Relaxed structures: LaCo5

In LaCo5, every Co atom was replaced by Ni or Pd. Each began in the structure of LaCo5, and the atoms and the lattice relaxed within its symmetry.

LaCo5 (P6/mmm), spin-polarized, unstable to distortion according to a learned potential, relaxed in RPBE (SIESTA):
{"group": "P6/mmm", "cell": {"a": 5.078, "c": 3.999}, "sites": [["Co", "2c", "1/3", "2/3", 0], ["Co", "3g", 0, 0.5, 0.5], ["La", "1a", 0, 0, 0]]}

LaNi5 (P6/mmm), spin-polarized, relaxed in PBE (VASP):
{"group": "P6/mmm", "cell": {"a": 5.0, "c": 3.983}, "sites": [["La", "1a", 0, 0, 0], ["Ni", "2c", "1/3", "2/3", 0], ["Ni", "3g", 0, 0.5, 0.5]]}

LaNi5 (P6/mmm), spin-polarized, relaxed in RPBE (SIESTA):
{"group": "P6/mmm", "cell": {"a": 5.031, "c": 4.008}, "sites": [["La", "1a", 0, 0, 0], ["Ni", "2c", "1/3", "2/3", 0], ["Ni", "3g", 0, 0.5, 0.5]]}

LaPd5 (P6/mmm), relaxed in PBE (VASP):
{"group": "P6/mmm", "cell": {"a": 5.384, "c": 4.501}, "sites": [["La", "1a", 0, 0, 0], ["Pd", "2c", "1/3", "2/3", 0], ["Pd", "3g", 0, 0.5, 0.5]]}

LaPd5 (P6/mmm), relaxed in RPBE (SIESTA):
{"group": "P6/mmm", "cell": {"a": 5.427, "c": 4.545}, "sites": [["La", "1a", 0, 0, 0], ["Pd", "2c", "1/3", "2/3", 0], ["Pd", "3g", 0, 0.5, 0.5]]}

LaPd5 (P6/mmm), held on the lattice of LaCo5, relaxed in PBE (VASP):
{"group": "P6/mmm", "cell": {"a": 5.036, "c": 3.957}, "sites": [["La", "1a", 0, 0, 0], ["Pd", "2c", "1/3", "2/3", 0], ["Pd", "3g", 0, 0.5, 0.5]]}

LaPd5 (P6/mmm), held on the lattice of LaCo5, relaxed in RPBE (SIESTA):
{"group": "P6/mmm", "cell": {"a": 5.077, "c": 3.999}, "sites": [["La", "1a", 0, 0, 0], ["Pd", "2c", "1/3", "2/3", 0], ["Pd", "3g", 0, 0.5, 0.5]]}
